Relaxed structures: Ni

In pure Ni, the spins of the Ni atoms were started parallel, alternating in sign from one plane of Ni to the next, or absent. The atoms, the lattice and the sizes of the moments relaxed in each state.

Ni (P63/mmc), spins ferromagnetic, relaxed in PBEsol (VASP):
{"group": "P6_3/mmc", "cell": {"a": 2.447, "c": 4.014}, "sites": [["Ni", "2c", "1/3", "2/3", 0.25]]}

Ni (P63/mmc), spins alternating (0001) planes, relaxed in PBEsol (VASP):
{"group": "P6_3/mmc", "cell": {"a": 2.438, "c": 4.026}, "sites": [["Ni", "2d", "1/3", "2/3", 0.75]]}

Ni (started in P63/mmc), spins alternating (11-20) planes, relaxed in PBEsol (VASP):
{"group": "Cmcm", "cell": {"a": 2.438, "b": 4.221, "c": 4.025}, "sites": [["Ni", "4c", 0, 0.3332, 0.75]]}

Ni (P63/mmc), no spin, relaxed in PBEsol (VASP):
{"group": "P6_3/mmc", "cell": {"a": 2.438, "c": 4.024}, "sites": [["Ni", "2c", "1/3", "2/3", 0.25]]}
